Relaxed structures: In2Al3P3Sb2

Films of In2Al3P3Sb2 with (11-20) faces were cut to different thicknesses. Each has the bulk's composition, and bare surfaces. Indices refer to the conventional cell of the ordered crystal (R3m). The in-plane lattice was held at the bulk's, and all atoms relaxed.

In2Al3P3Sb2 (R3m), relaxed in PBEsol:
{"group": "R3m", "cell": {"a": 4.156, "c": 51.481}, "sites": [["Al", "3a", 0, 0, 0.197], ["Al", "3a", 0, 0, 0.4006], ["Al", "3a", 0, 0, 0.7925], ["In", "3a", 0, 0, 0.0049], ["In", "3a", 0, 0, 0.6061], ["P", "3a", 0, 0, 0.0546], ["P", "3a", 0, 0, 0.4467], ["P", "3a", 0, 0, 0.655], ["Sb", "3a", 0, 0, 0.2483], ["Sb", "3a", 0, 0, 0.8443]]}

The (11-20) surface of In2Al3P3Sb2 (R3m), 4.2 Å film, relaxed in r2SCAN:
20
Lattice="17.3882 -0.0018 0 -1.0009 7.159 0 0 0 15.0781" pbc="T T F"
Sb 12.037 5.581 5.856
Sb 9.028 2.438 6.088
P 16.205 1.485 6.287
P 2.024 4.222 6.622
P 4.962 6.796 6.644
Al 9.837 4.754 7.121
In 13.967 0.715 7.208
Al 6.748 1.739 7.257
In -0.293 3.576 7.371
Al 2.823 6.27 7.368
Al 3.323 2.69 7.71
In -0.793 7.156 7.708
Al 6.248 5.319 7.821
In 13.467 4.294 7.87
Al 10.338 1.175 7.957
P 5.463 3.216 8.434
P 2.524 0.643 8.456
P 15.705 5.065 8.791
Sb 8.528 6.017 8.99
Sb 12.537 2.001 9.222

The (11-20) surface of In2Al3P3Sb2 (R3m), 4.2 Å film, relaxed in PBEsol:
20
Lattice="17.3273 -0.0004 0 -0.9969 7.1297 0 0 0 15.0781" pbc="T T F"
Sb 11.966 5.596 5.87
Sb 8.973 2.471 6.059
P 16.154 1.461 6.288
P 2.026 4.182 6.583
P 4.95 6.76 6.597
In 13.925 0.724 7.242
Al 9.803 4.743 7.179
Al 6.73 1.724 7.273
In -0.277 3.544 7.369
Al 2.823 6.223 7.37
Al 3.322 2.658 7.708
In -0.775 7.109 7.709
In 13.426 4.289 7.836
Al 6.231 5.289 7.805
Al 10.301 1.178 7.899
P 2.524 0.617 8.495
P 5.448 3.195 8.481
P 15.655 5.026 8.79
Sb 8.475 6.036 9.019
Sb 12.464 2.031 9.208

The (11-20) surface of In2Al3P3Sb2 (R3m), 6.2 Å film, relaxed in r2SCAN:
30
Lattice="17.3882 -0.0018 0 -1.0009 7.159 0 0 0 17.1563" pbc="T T F"
Sb 12.297 5.232 5.913
Sb 8.982 2.362 6.102
P 16.575 1.143 6.275
P 2.252 4.067 6.532
P 4.977 6.803 6.54
In 14.123 0.638 6.646
Al 9.802 4.79 6.737
In -0.188 3.505 6.886
Al 6.539 1.878 7.009
Al 2.778 6.288 7.069
In 0.009 0.233 8.578
P 2.601 0.57 8.578
Al 9.851 1.638 8.578
Sb 12.54 1.921 8.578
Al 3.028 3.039 8.578
P 5.425 3.313 8.578
In 13.232 4.632 8.578
P 15.827 4.874 8.578
Al 5.773 5.789 8.578
Sb 8.458 6.15 8.578
Al 6.539 1.878 10.147
Al 2.778 6.288 10.087
In -0.188 3.505 10.27
Al 9.802 4.79 10.419
In 14.123 0.638 10.51
P 2.252 4.067 10.624
P 4.977 6.803 10.616
P 16.575 1.143 10.881
Sb 8.982 2.362 11.055
Sb 12.297 5.232 11.244

The (11-20) surface of In2Al3P3Sb2 (R3m), 6.2 Å film, relaxed in PBEsol:
30
Lattice="17.3273 -0.0004 0 -0.9969 7.1297 0 0 0 17.1563" pbc="T T F"
Sb 12.266 5.203 5.927
Sb 8.953 2.348 6.091
P 16.515 1.129 6.278
P 2.252 4.035 6.516
P 4.973 6.764 6.52
In 14.068 0.635 6.68
Al 9.779 4.764 6.774
In -0.181 3.48 6.906
Al 6.522 1.865 7.03
Al 2.773 6.254 7.086
In 0.007 0.241 8.578
P 2.588 0.577 8.578
Al 9.78 1.672 8.578
Sb 12.472 1.938 8.578
Al 3.007 3.035 8.578
P 5.4 3.312 8.578
In 13.192 4.64 8.578
P 15.777 4.861 8.578
Al 5.733 5.779 8.578
Sb 8.414 6.148 8.578
Al 6.522 1.865 10.126
Al 2.773 6.254 10.07
In -0.181 3.48 10.25
Al 9.779 4.764 10.382
In 14.068 0.635 10.476
P 2.252 4.035 10.64
P 4.973 6.764 10.637
P 16.515 1.129 10.878
Sb 8.953 2.348 11.065
Sb 12.266 5.203 11.229

The (11-20) surface of In2Al3P3Sb2 (R3m), 8.3 Å film, relaxed in r2SCAN:
40
Lattice="17.3882 -0.0018 0 -1.0009 7.159 0 0 0 19.2344" pbc="T T F"
Sb 12.253 5.257 5.692
Sb 8.942 2.357 6.011
P 16.63 1.146 6.234
P 2.266 4.074 6.631
In 14.197 0.553 6.65
Al 9.841 4.729 6.749
P 4.966 6.802 6.653
In -0.144 3.457 7.042
Al 6.599 1.845 7.172
Al 2.802 6.264 7.274
In 13.308 4.527 8.242
Al 9.999 1.527 8.329
In 0.037 0.175 8.467
Sb 12.643 1.85 8.556
Al 3.064 2.983 8.573
P 15.847 4.838 8.619
Al 5.847 5.716 8.556
Sb 8.516 6.083 8.596
P 2.61 0.545 8.688
P 5.457 3.265 8.674
P 2.11 4.124 10.547
P 16.348 1.259 10.615
Sb 9.016 2.503 10.639
P 4.956 6.844 10.561
Al 6.347 2.136 10.678
Sb 12.142 5.43 10.678
Al 2.564 6.563 10.661
In -0.464 3.755 10.768
Al 9.498 5.106 10.905
In 13.809 0.947 10.992
Al 3.302 2.684 11.96
Al 6.098 5.425 12.063
In -0.644 7.036 12.193
Al 10.341 1.149 12.485
P 2.767 0.495 12.604
P 5.467 3.222 12.581
In 13.696 4.132 12.584
P 16.13 4.725 13
Sb 8.442 5.937 13.223
Sb 12.753 1.678 13.542

The (11-20) surface of In2Al3P3Sb2 (R3m), 8.3 Å film, relaxed in PBEsol:
40
Lattice="17.3273 -0.0004 0 -0.9969 7.1297 0 0 0 19.2344" pbc="T T F"
Sb 12.21 5.241 5.696
Sb 8.91 2.351 5.993
P 16.574 1.136 6.244
P 2.263 4.052 6.615
P 4.959 6.766 6.638
In 14.152 0.543 6.696
Al 9.825 4.696 6.799
In -0.136 3.434 7.075
Al 6.598 1.826 7.215
Al 2.801 6.23 7.316
In 13.26 4.512 8.23
Al 9.953 1.538 8.311
In 0.03 0.176 8.476
Sb 12.592 1.847 8.582
Al 3.043 2.979 8.574
P 15.785 4.821 8.628
Al 5.819 5.697 8.559
Sb 8.481 6.069 8.619
P 2.59 0.554 8.704
P 5.431 3.26 8.686
P 2.091 4.119 10.53
P 4.933 6.825 10.548
P 16.284 1.256 10.607
Sb 8.979 2.504 10.616
Al 6.317 2.133 10.675
Sb 12.093 5.412 10.652
Al 2.545 6.544 10.66
In -0.468 3.741 10.759
Al 9.455 5.103 10.923
In 13.759 0.947 11.005
Al 3.299 2.665 11.919
Al 6.1 5.391 12.019
In -0.635 6.999 12.16
Al 10.323 1.131 12.435
In 13.653 4.108 12.538
P 2.761 0.487 12.619
P 5.457 3.201 12.596
P 16.076 4.701 12.99
Sb 8.411 5.915 13.241
Sb 12.709 1.676 13.538
